Relaxed structures: SrCuCrS3

The amount of F in SrCuCrS3 was varied, by putting it in place of one S atom (next to 3 Cr) in cells of 24 and 12 atoms. In each cell the atoms and the lattice relaxed.

SrCuCrS3 (P21/m), spin-polarized, relaxed in HSE06:
{"group": "P2_1/m", "cell": {"a": 7.571, "b": 3.746, "c": 8.467, "beta": 106.66}, "sites": [["Cr", "2e", 0.3302, 0.25, 0.8484], ["Cu", "2e", 0.085, 0.75, 0.5926], ["S", "2e", 0.1223, 0.75, 0.8716], ["S", "2e", 0.2474, 0.25, 0.5436], ["S", "2e", 0.4565, 0.25, 0.1424], ["Sr", "2e", 0.209, 0.75, 0.2559]]}

SrCuCrS3 (P21/m), spin-polarized, relaxed in HISS:
{"group": "P2_1/m", "cell": {"a": 7.59, "b": 3.74, "c": 8.435, "beta": 106.59}, "sites": [["Cr", "2e", 0.3307, 0.25, 0.8486], ["Cu", "2e", 0.0846, 0.75, 0.5915], ["S", "2e", 0.1229, 0.75, 0.8714], ["S", "2e", 0.2458, 0.25, 0.5431], ["S", "2e", 0.4564, 0.25, 0.1431], ["Sr", "2e", 0.2084, 0.75, 0.2549]]}

F substituting for S (next to 3 Cr) in SrCuCrS3 (P21/m), 8.33% F, spin-polarized, relaxed in r2SCAN:
24
Lattice="0 -7.5502 0 7.4842 -3.7751 0.0311 -2.3904 -3.7751 8.0457" pbc="T T T"
S 6.315 -10.406 1.093
S 3.113 -6.641 1.107
S 6.315 -6.582 1.093
S 3.113 -2.797 1.107
Cr 4.739 -8.494 1.187
Cr 4.668 -4.719 1.227
Sr 1.011 -4.719 2.04
Sr 1.006 -8.494 2.058
Cu 5.86 -10.375 3.336
Cu 5.86 -6.613 3.336
S 4.551 -8.494 3.624
S 4.531 -4.719 3.693
S 0.564 -10.38 4.395
S 0.564 -6.608 4.395
Cu -0.817 -8.494 4.776
Cu -0.759 -4.719 4.755
Sr 3.968 -10.432 6.047
Sr 3.968 -6.556 6.047
Cr 0.279 -10.287 6.82
Cr 0.279 -6.701 6.82
S 1.973 -8.494 6.898
S -1.363 -8.494 7.005
S -1.183 -4.719 6.977
F 2.572 -12.269 7.086

F substituting for S (next to 3 Cr) in SrCuCrS3 (P21/m), 8.33% F, spin-polarized, relaxed in PBEsol:
24
Lattice="0 -7.4635 0 7.2532 -3.7317 -0.0376 -2.3903 -3.7317 7.9855" pbc="T T T"
S 6.152 -10.285 1.003
S 3.028 -6.564 1.044
S 6.152 -6.508 1.003
S 3.028 -2.765 1.044
Cr 4.601 -8.396 1.133
Cr 4.544 -4.665 1.18
Sr 1.005 -4.665 2.046
Sr 0.999 -8.396 2.071
Cu 5.65 -10.257 3.216
Cu 5.65 -6.536 3.216
S 4.346 -8.396 3.524
S 4.331 -4.665 3.593
S 0.55 -10.26 4.379
S 0.55 -6.532 4.379
Cu -0.823 -8.396 4.771
Cu -0.756 -4.665 4.756
Sr 3.739 -10.31 5.907
Sr 3.739 -6.483 5.907
Cr 0.165 -10.167 6.751
S 1.807 -8.396 6.839
Cr 0.165 -6.626 6.751
F 2.401 -12.128 6.949
S -1.256 -4.665 6.94
S -1.411 -8.396 6.974

F substituting for S (next to 3 Cr) in SrCuCrS3 (P21/m), 8.33% F, spin-polarized, relaxed in r2SCAN+rVV10:
24
Lattice="0 -7.5236 0 7.3801 -3.7618 -0.0008 -2.3915 -3.7618 8.0384" pbc="T T T"
S 6.246 -10.366 1.058
S 3.063 -6.617 1.092
S 6.246 -6.563 1.058
S 3.063 -2.787 1.092
Cr 4.672 -8.464 1.16
Cr 4.61 -4.702 1.205
Sr 1.003 -8.464 2.075
Sr 1.008 -4.702 2.05
Cu 5.773 -10.339 3.298
Cu 5.773 -6.589 3.298
S 4.457 -8.464 3.59
S 4.44 -4.702 3.655
S 0.577 -10.348 4.396
S 0.577 -6.58 4.396
Cu -0.81 -8.464 4.777
Cu -0.759 -4.702 4.759
Sr 3.853 -10.398 5.988
Sr 3.853 -6.531 5.988
Cr 0.235 -10.258 6.808
Cr 0.235 -6.67 6.808
S 1.91 -8.464 6.885
S -1.395 -8.464 6.993
S -1.229 -4.702 6.967
F 2.462 -12.226 7.056

F substituting for S (next to 3 Cr) in SrCuCrS3 (P21/m), 8.33% F, spin-polarized, relaxed in HSE06:
24
Lattice="0 -7.5619 0 7.5147 -3.7809 0.0515 -2.3783 -3.7809 8.041" pbc="T T T"
S 6.332 -10.425 1.092
S 3.134 -6.65 1.119
S 6.332 -6.589 1.092
S 3.134 -2.802 1.119
Cr 4.765 -8.507 1.186
Cr 4.683 -4.726 1.234
Sr 1.007 -4.726 2.048
Sr 1.008 -8.507 2.059
Cu 5.877 -10.395 3.348
Cu 5.877 -6.619 3.348
S 4.562 -8.507 3.625
S 4.54 -4.726 3.715
S 0.572 -10.393 4.385
S 0.572 -6.621 4.385
Cu -0.809 -8.507 4.785
Cu -0.749 -4.726 4.755
Sr 4.024 -10.442 6.062
Sr 4.024 -6.572 6.062
Cr 0.307 -10.309 6.819
Cr 0.307 -6.705 6.819
S 2.013 -8.507 6.903
S -1.342 -8.507 7.028
S -1.158 -4.726 6.993
F 2.624 -12.288 7.128

F substituting for S (next to 3 Cr) in SrCuCrS3 (P21/m), 8.33% F, spin-polarized, relaxed in HISS:
24
Lattice="0 -7.551 0 7.5403 -3.7755 0.0693 -2.3672 -3.7755 8.0174" pbc="T T T"
S 6.348 -10.406 1.107
S 3.146 -6.641 1.134
S 6.348 -6.584 1.107
S 3.146 -2.797 1.134
Cr 4.781 -8.495 1.196
Cr 4.697 -4.719 1.24
Sr 1.011 -8.495 2.038
Sr 1.013 -4.719 2.035
Cu 5.904 -10.383 3.365
Cu 5.904 -6.606 3.365
S 4.601 -8.495 3.636
S 4.575 -4.719 3.721
S 0.57 -10.376 4.365
S 0.57 -6.614 4.365
Cu -0.733 -4.719 4.731
Cu -0.795 -8.495 4.769
Sr 4.056 -10.425 6.063
Sr 4.056 -6.565 6.063
Cr 0.333 -10.296 6.804
Cr 0.333 -6.693 6.804
S 2.049 -8.495 6.888
S -1.334 -8.495 7.005
S -1.146 -4.719 6.968
F 2.645 -12.27 7.137

F substituting for S (next to 3 Cr) in SrCuCrS3 (P21/m), 16.7% F, spin-polarized, relaxed in r2SCAN:
12
Lattice="0 -3.8512 0 -7.3355 0 0.0143 2.3913 0 -7.9438" pbc="T T T"
S -1.829 -2.888 -7.014
S 1.351 -2.888 -6.844
Cr -0.242 -0.963 -6.809
Sr -3.826 -0.963 -5.909
Cu 0.743 -2.888 -4.635
S -0.514 -0.963 -4.38
S -4.294 -2.888 -3.53
Cu -5.652 -0.963 -3.232
Sr -1.409 -2.888 -1.99
Cr -5.099 -2.888 -1.235
S -6.418 -0.963 -1.06
F -2.477 -0.963 -0.941

F substituting for S (next to 3 Cr) in SrCuCrS3 (P21/m), 16.7% F, spin-polarized, relaxed in PBEsol:
12
Lattice="0 -3.8046 0 -7.1865 0 0.0506 2.3823 0 -7.833" pbc="T T T"
S -1.727 -2.853 -6.923
S 1.386 -2.853 -6.759
Cr -0.182 -0.951 -6.701
Sr -3.677 -0.951 -5.778
Cu 0.755 -2.853 -4.583
S -0.511 -0.951 -4.323
S -4.194 -2.853 -3.434
Cu -5.525 -0.951 -3.116
Sr -1.382 -2.853 -1.97
Cr -5.028 -2.853 -1.196
S -6.311 -0.951 -0.971
F -2.43 -0.951 -0.94

F substituting for S (next to 3 Cr) in SrCuCrS3 (P21/m), 16.7% F, spin-polarized, relaxed in r2SCAN+rVV10:
12
Lattice="0 -3.8336 0 -7.2594 0 0.0299 2.3834 0 -7.9183" pbc="T T T"
S -1.791 -2.875 -6.981
S 1.366 -2.875 -6.825
Cr -0.221 -0.958 -6.786
Sr -3.756 -0.958 -5.86
Cu 0.751 -2.875 -4.62
S -0.518 -0.958 -4.365
S -4.225 -2.875 -3.507
Cu -5.586 -0.958 -3.201
Sr -1.399 -2.875 -1.991
Cr -5.042 -2.875 -1.222
S -6.363 -0.958 -1.035
F -2.471 -0.958 -0.937

F substituting for S (next to 3 Cr) in SrCuCrS3 (P21/m), 16.7% F, spin-polarized, relaxed in HSE06:
12
Lattice="0 -3.8583 0 -7.3305 0 0.0236 2.3996 0 -7.9776" pbc="T T T"
S -1.854 -2.894 -6.958
S 1.281 -2.894 -6.909
Cr -0.284 -0.965 -6.849
Sr -3.888 -0.965 -5.934
Cu 0.755 -2.894 -4.66
S -0.519 -0.965 -4.427
S -4.291 -2.894 -3.588
Cu -5.664 -0.965 -3.22
Sr -1.266 -2.894 -1.982
Cr -4.923 -2.894 -1.23
S -6.409 -0.965 -1.038
F -2.524 -0.965 -0.928

F substituting for S (next to 3 Cr) in SrCuCrS3 (P21/m), 16.7% F, spin-polarized, relaxed in HISS:
12
Lattice="0 -3.8455 0 -7.3446 0 0.02 2.4003 0 -7.9696" pbc="T T T"
S -1.864 -2.884 -6.936
S 1.266 -2.884 -6.903
Cr -0.297 -0.961 -6.837
Sr -3.908 -0.961 -5.945
Cu 0.76 -2.884 -4.646
S -0.505 -0.961 -4.418
S -4.295 -2.884 -3.599
Cu -5.658 -0.961 -3.226
Sr -1.264 -2.884 -1.983
Cr -4.909 -2.884 -1.232
S -6.434 -0.961 -1.053
F -2.556 -0.961 -0.918
